Relaxed structures: HfRuSi

Films of HfRuSi with (100) faces were cut to different thicknesses. Each has the bulk's composition, and bare surfaces. Indices refer to the conventional cell of the ordered crystal (Pnma). The in-plane lattice was held at the bulk's, and all atoms relaxed.

HfRuSi (Pnma), relaxed in r2SCAN+D3(BJ)-ATM:
{"group": "Pnma", "cell": {"a": 6.387, "b": 4.047, "c": 7.255}, "sites": [["Hf", "4c", 0.0053, 0.25, 0.8077], ["Ru", "4c", 0.1598, 0.25, 0.4396], ["Si", "4c", 0.2151, 0.75, 0.6156]]}

The (100) surface of HfRuSi (Pnma), 6.4 Å film, relaxed in r2SCAN:
12
Lattice="4.0594 0 0 0 7.2677 0 0 0 18.9345" pbc="T T F"
Si 1.015 3.06 6.491
Ru 3.045 3.99 7.136
Hf 3.045 1.484 7.78
Hf 1.015 5.672 7.989
Ru 1.015 3.185 9.107
Si 1.015 0.779 9.477
Si 3.045 4.413 9.458
Ru 3.045 6.819 9.828
Hf 3.045 2.038 10.946
Hf 1.015 5.118 11.155
Ru 1.015 0.356 11.799
Si 3.045 6.694 12.444

The (100) surface of HfRuSi (Pnma), 6.4 Å film, relaxed in PBEsol:
12
Lattice="4.0331 0 0 0 7.2519 0 0 0 18.9345" pbc="T T F"
Si 1.008 3.004 6.528
Ru 3.025 4.016 7.136
Hf 3.025 1.459 7.778
Hf 1.008 5.682 7.993
Ru 1.008 3.182 9.078
Si 1.008 0.786 9.472
Si 3.025 4.412 9.463
Ru 3.025 6.808 9.857
Hf 3.025 2.056 10.942
Hf 1.008 5.085 11.156
Ru 1.008 0.39 11.798
Si 3.025 6.63 12.406

The (100) surface of HfRuSi (Pnma), 6.4 Å film, relaxed in r2SCAN+D3(BJ)-ATM:
12
Lattice="4.0476 0 0 0 7.2545 0 0 0 18.9345" pbc="T T F"
Si 1.012 3.031 6.503
Ru 3.036 3.995 7.127
Hf 3.036 1.472 7.782
Hf 1.012 5.675 7.988
Ru 1.012 3.182 9.094
Si 1.012 0.781 9.483
Si 3.036 4.408 9.451
Ru 3.036 6.809 9.841
Hf 3.036 2.048 10.946
Hf 1.012 5.099 11.153
Ru 1.012 0.368 11.808
Si 3.036 6.659 12.431

The (100) surface of HfRuSi (Pnma), 9.5 Å film, relaxed in r2SCAN:
18
Lattice="4.0594 0 0 0 7.2677 0 0 0 22.1171" pbc="T T F"
Si 1.015 2.958 6.451
Ru 3.045 4.08 6.951
Hf 3.045 1.506 7.862
Hf 1.015 5.807 7.978
Ru 1.015 3.208 8.903
Si 3.045 4.468 9.282
Si 1.015 0.823 9.634
Ru 3.045 6.822 10.016
Hf 3.045 2.215 10.999
Hf 1.015 5.053 11.118
Ru 1.015 0.446 12.101
Si 3.045 6.444 12.483
Si 1.015 2.8 12.835
Ru 3.045 4.059 13.214
Hf 3.045 1.46 14.14
Hf 1.015 5.761 14.255
Ru 1.015 3.188 15.166
Si 3.045 4.31 15.666

The (100) surface of HfRuSi (Pnma), 9.5 Å film, relaxed in PBEsol:
18
Lattice="4.0331 0 0 0 7.2519 0 0 0 22.1171" pbc="T T F"
Si 1.008 2.965 6.463
Ru 3.025 4.098 6.979
Hf 3.025 1.501 7.874
Hf 1.008 5.815 8.001
Ru 1.008 3.194 8.9
Si 3.025 4.463 9.308
Si 1.008 0.835 9.646
Ru 3.025 6.813 10.019
Hf 3.025 2.227 10.989
Hf 1.008 5.025 11.128
Ru 1.008 0.439 12.099
Si 3.025 6.416 12.471
Si 1.008 2.789 12.809
Ru 3.025 4.058 13.217
Hf 3.025 1.437 14.116
Hf 1.008 5.751 14.243
Ru 1.008 3.154 15.138
Si 3.025 4.286 15.654

The (100) surface of HfRuSi (Pnma), 9.5 Å film, relaxed in r2SCAN+D3(BJ)-ATM:
18
Lattice="4.0476 0 0 0 7.2545 0 0 0 22.1171" pbc="T T F"
Si 1.012 2.95 6.459
Ru 3.036 4.079 6.957
Hf 3.036 1.494 7.864
Hf 1.012 5.805 7.983
Ru 1.012 3.202 8.907
Si 3.036 4.461 9.287
Si 1.012 0.824 9.637
Ru 3.036 6.81 10.018
Hf 3.036 2.214 10.997
Hf 1.012 5.041 11.12
Ru 1.012 0.445 12.099
Si 3.036 6.43 12.48
Si 1.012 2.794 12.83
Ru 3.036 4.052 13.21
Hf 3.036 1.45 14.134
Hf 1.012 5.76 14.253
Ru 1.012 3.175 15.16
Si 3.036 4.305 15.658

The (100) surface of HfRuSi (Pnma), 12.7 Å film, relaxed in r2SCAN:
24
Lattice="4.0594 0 0 0 7.2677 0 0 0 25.2997" pbc="T T F"
Si 1.015 2.95 6.427
Ru 3.045 4.071 6.948
Hf 3.045 1.528 7.854
Hf 1.015 5.793 8.011
Ru 1.015 3.195 8.885
Si 3.045 4.431 9.295
Si 1.015 0.844 9.625
Ru 3.045 6.819 9.939
Hf 3.045 2.191 11.039
Hf 1.015 4.958 11.151
Ru 1.015 0.431 12.03
Si 3.045 6.395 12.385
Si 1.015 2.762 12.915
Ru 3.045 4.065 13.269
Hf 3.045 1.324 14.149
Hf 1.015 5.825 14.261
Ru 1.015 3.186 15.361
Si 3.045 4.477 15.674
Si 1.015 0.797 16.004
Ru 3.045 6.829 16.415
Hf 3.045 2.159 17.288
Hf 1.015 5.162 17.446
Ru 1.015 0.437 18.351
Si 3.045 6.584 18.873

The (100) surface of HfRuSi (Pnma), 12.7 Å film, relaxed in PBEsol:
24
Lattice="4.0331 0 0 0 7.2519 0 0 0 25.2997" pbc="T T F"
Si 1.008 2.971 6.448
Ru 3.025 4.101 6.991
Hf 3.025 1.524 7.873
Hf 1.008 5.797 8.059
Ru 1.008 3.173 8.885
Si 3.025 4.412 9.344
Si 1.008 0.857 9.645
Ru 3.025 6.801 9.938
Hf 3.025 2.194 11.045
Hf 1.008 4.908 11.178
Ru 1.008 0.416 12.028
Si 3.025 6.356 12.38
Si 1.008 2.731 12.92
Ru 3.025 4.041 13.272
Hf 3.025 1.282 14.122
Hf 1.008 5.82 14.254
Ru 1.008 3.175 15.362
Si 3.025 4.483 15.655
Si 1.008 0.786 15.956
Ru 3.025 6.799 16.415
Hf 3.025 2.171 17.24
Hf 1.008 5.15 17.427
Ru 1.008 0.475 18.308
Si 3.025 6.597 18.852

The (100) surface of HfRuSi (Pnma), 12.7 Å film, relaxed in r2SCAN+D3(BJ)-ATM:
24
Lattice="4.0476 0 0 0 7.2545 0 0 0 25.2997" pbc="T T F"
Si 1.012 2.944 6.44
Ru 3.036 4.071 6.959
Hf 3.036 1.513 7.861
Hf 1.012 5.789 8.017
Ru 1.012 3.187 8.892
Si 3.036 4.425 9.305
Si 1.012 0.842 9.633
Ru 3.036 6.806 9.95
Hf 3.036 2.191 11.04
Hf 1.012 4.949 11.154
Ru 1.012 0.429 12.035
Si 3.036 6.383 12.389
Si 1.012 2.755 12.911
Ru 3.036 4.056 13.265
Hf 3.036 1.321 14.145
Hf 1.012 5.818 14.259
Ru 1.012 3.179 15.349
Si 3.036 4.469 15.666
Si 1.012 0.797 15.995
Ru 3.036 6.815 16.407
Hf 3.036 2.162 17.283
Hf 1.012 5.14 17.439
Ru 1.012 0.443 18.341
Si 3.036 6.571 18.859

The (100) surface of HfRuSi (Pnma), 15.9 Å film, relaxed in r2SCAN:
30
Lattice="4.0594 0 0 0 7.2677 0 0 0 28.4823" pbc="T T F"
Si 1.015 2.96 6.412
Ru 3.045 4.081 6.935
Hf 3.045 1.554 7.849
Hf 1.015 5.81 8.01
Ru 1.015 3.222 8.873
Si 3.045 4.449 9.289
Si 1.015 0.868 9.615
Ru 3.045 6.848 9.916
Hf 3.045 2.202 11.036
Hf 1.015 4.982 11.149
Ru 1.015 0.446 12.007
Si 3.045 6.439 12.387
Si 1.015 2.761 12.888
Ru 3.045 4.088 13.212
Hf 3.045 1.369 14.209
Hf 1.015 5.899 14.273
Ru 1.015 3.179 15.27
Si 3.045 4.507 15.595
Si 1.015 0.828 16.095
Ru 3.045 6.822 16.475
Hf 3.045 2.286 17.333
Hf 1.015 5.066 17.447
Ru 1.015 0.42 18.566
Si 3.045 6.4 18.867
Si 1.015 2.819 19.193
Ru 3.045 4.046 19.609
Hf 3.045 1.457 20.472
Hf 1.015 5.713 20.633
Ru 1.015 3.187 21.548
Si 3.045 4.308 22.07

The (100) surface of HfRuSi (Pnma), 15.9 Å film, relaxed in PBEsol:
30
Lattice="4.0331 0 0 0 7.2519 0 0 0 28.4823" pbc="T T F"
Si 1.008 2.986 6.447
Ru 3.025 4.112 6.99
Hf 3.025 1.551 7.876
Hf 1.008 5.819 8.06
Ru 1.008 3.207 8.89
Si 3.025 4.442 9.344
Si 1.008 0.882 9.641
Ru 3.025 6.834 9.936
Hf 3.025 2.208 11.048
Hf 1.008 4.949 11.186
Ru 1.008 0.44 12.017
Si 3.025 6.415 12.4
Si 1.008 2.738 12.893
Ru 3.025 4.075 13.219
Hf 3.025 1.346 14.2
Hf 1.008 5.906 14.282
Ru 1.008 3.177 15.263
Si 3.025 4.514 15.589
Si 1.008 0.837 16.082
Ru 3.025 6.812 16.466
Hf 3.025 2.303 17.296
Hf 1.008 5.044 17.434
Ru 1.008 0.418 18.546
Si 3.025 6.37 18.842
Si 1.008 2.81 19.138
Ru 3.025 4.045 19.592
Hf 3.025 1.433 20.423
Hf 1.008 5.7 20.607
Ru 1.008 3.14 21.493
Si 3.025 4.266 22.035

The (100) surface of HfRuSi (Pnma), 15.9 Å film, relaxed in r2SCAN+D3(BJ)-ATM:
30
Lattice="4.0476 0 0 0 7.2545 0 0 0 28.4823" pbc="T T F"
Si 1.012 2.956 6.429
Ru 3.036 4.083 6.951
Hf 3.036 1.542 7.86
Hf 1.012 5.807 8.02
Ru 1.012 3.213 8.885
Si 3.036 4.443 9.304
Si 1.012 0.866 9.628
Ru 3.036 6.834 9.934
Hf 3.036 2.203 11.041
Hf 1.012 4.973 11.158
Ru 1.012 0.445 12.018
Si 3.036 6.426 12.396
Si 1.012 2.756 12.889
Ru 3.036 4.08 13.215
Hf 3.036 1.366 14.206
Hf 1.012 5.889 14.276
Ru 1.012 3.174 15.268
Si 3.036 4.498 15.594
Si 1.012 0.828 16.086
Ru 3.036 6.809 16.465
Hf 3.036 2.281 17.325
Hf 1.012 5.052 17.441
Ru 1.012 0.421 18.549
Si 3.036 6.388 18.854
Si 1.012 2.812 19.178
Ru 3.036 4.042 19.598
Hf 3.036 1.448 20.462
Hf 1.012 5.713 20.622
Ru 1.012 3.172 21.531
Si 3.036 4.299 22.053
